Relaxed structures: Ti6ZnBi

One point defect at a time was put into Ti6ZnBi: Ti vacancy (site 1 of 2); Ti vacancy (site 2 of 2). The perfect cell has 24 atoms. Its lattice was held, and the atoms relaxed.

A neutral Ti vacancy (site 1 of 2) in Ti6ZnBi (P-6m2), 24-atom cell, relaxed in r2SCAN:
23
Lattice="-5.8251 0 -4.7433 2.9125 5.0447 -4.7433 2.9125 -5.0447 -4.7433" pbc="T T T"
Ti 1.44 0.804 -11.908
Ti 0.024 -1.649 -11.809
Ti 2.779 -0.032 -9.465
Zn 5.742 -0.028 -9.482
Ti -2.887 0.066 -9.486
Zn -0.017 0.086 -9.491
Ti -1.495 2.654 -9.508
Bi -2.858 -1.708 -7.217
Ti 1.418 -4.199 -7.083
Ti 0.027 -1.642 -7.138
Ti 1.457 0.813 -7.087
Ti -1.48 0.872 -7.147
Ti 4.344 0.855 -7.115
Bi 0.027 3.347 -7.115
Bi 2.962 -1.715 -7.013
Ti -1.418 -2.565 -4.814
Ti -2.838 0.047 -4.766
Ti 1.412 -2.577 -4.744
Zn 0.014 -0.008 -4.743
Ti -1.46 2.435 -4.721
Ti 1.512 2.51 -4.672
Ti 0.024 -1.669 -2.399
Ti 1.436 0.797 -2.348

A neutral Ti vacancy (site 1 of 2) in Ti6ZnBi (P-6m2), 24-atom cell, relaxed in PBEsol:
23
Lattice="-5.7673 0 -4.7038 2.8836 4.9946 -4.7038 2.8836 -4.9946 -4.7038" pbc="T T T"
Ti 1.433 0.796 -11.799
Ti 0.027 -1.639 -11.72
Ti 2.769 -0.03 -9.383
Zn 5.689 -0.022 -9.405
Ti -2.868 0.088 -9.406
Zn -0.02 0.079 -9.41
Ti -1.473 2.612 -9.432
Bi -2.821 -1.694 -7.17
Ti 0.034 -1.635 -7.077
Ti 4.3 0.847 -7.056
Ti -1.466 0.862 -7.073
Bi 0.029 3.313 -7.056
Ti 1.403 -4.156 -7.038
Ti -4.334 0.788 -7.034
Ti 1.46 0.808 -7.034
Bi 2.94 -1.704 -6.942
Ti -1.401 -2.529 -4.769
Ti 1.373 -2.555 -4.705
Zn 0.01 -0.006 -4.704
Ti -2.838 0.059 -4.726
Ti -1.47 2.428 -4.682
Ti 1.49 2.478 -4.638
Ti 0.03 -1.669 -2.373

A neutral Ti vacancy (site 2 of 2) in Ti6ZnBi (P-6m2), 24-atom cell, relaxed in r2SCAN:
23
Lattice="-5.8251 0 -4.7433 2.9125 5.0447 -4.7433 2.9125 -5.0447 -4.7433" pbc="T T T"
Zn 0.029 -0.005 -14.169
Ti -1.416 -2.53 -9.479
Ti -2.897 0.014 -9.486
Zn 0.014 -0.008 -9.487
Ti 2.946 -0.002 -9.483
Ti -1.461 2.502 -9.487
Ti 1.483 2.491 -9.495
Ti 4.342 0.836 -7.157
Ti -1.445 -4.15 -7.098
Bi -2.939 -1.666 -7.115
Ti -0.041 -1.718 -7.131
Bi 2.871 -1.746 -7.109
Ti 1.464 0.846 -7.126
Ti -1.465 0.866 -7.073
Ti -2.913 3.354 -7.104
Bi 0.035 3.431 -7.121
Ti -2.922 0.047 -4.753
Zn 0.019 -0.023 -4.804
Ti 1.411 -2.538 -4.734
Ti -1.438 2.494 -4.747
Ti 1.506 2.494 -4.743
Ti -0.032 -1.628 -2.367
Ti 1.394 0.842 -2.376

A neutral Ti vacancy (site 2 of 2) in Ti6ZnBi (P-6m2), 24-atom cell, relaxed in PBEsol:
23
Lattice="-5.7673 0 -4.7038 2.8836 4.9946 -4.7038 2.8836 -4.9946 -4.7038" pbc="T T T"
Zn 0.026 0 -14.053
Ti -1.398 -2.502 -9.401
Ti -2.875 0.02 -9.41
Zn 0.014 -0.008 -9.408
Ti 2.916 0.004 -9.404
Ti -1.455 2.48 -9.405
Ti 1.468 2.462 -9.414
Bi -2.908 -1.651 -7.056
Ti -0.037 -1.714 -7.07
Bi 2.843 -1.731 -7.051
Ti 1.451 0.837 -7.067
Ti 4.286 0.836 -7.084
Bi 0.037 3.398 -7.06
Ti -1.418 -4.106 -7.042
Ti -1.464 0.864 -7.027
Ti -2.883 3.319 -7.045
Zn 0.013 -0.023 -4.763
Ti 1.395 -2.523 -4.698
Ti -2.885 0.054 -4.71
Ti -1.429 2.467 -4.707
Ti 1.496 2.466 -4.704
Ti 1.39 0.833 -2.357
Ti -0.026 -1.621 -2.347
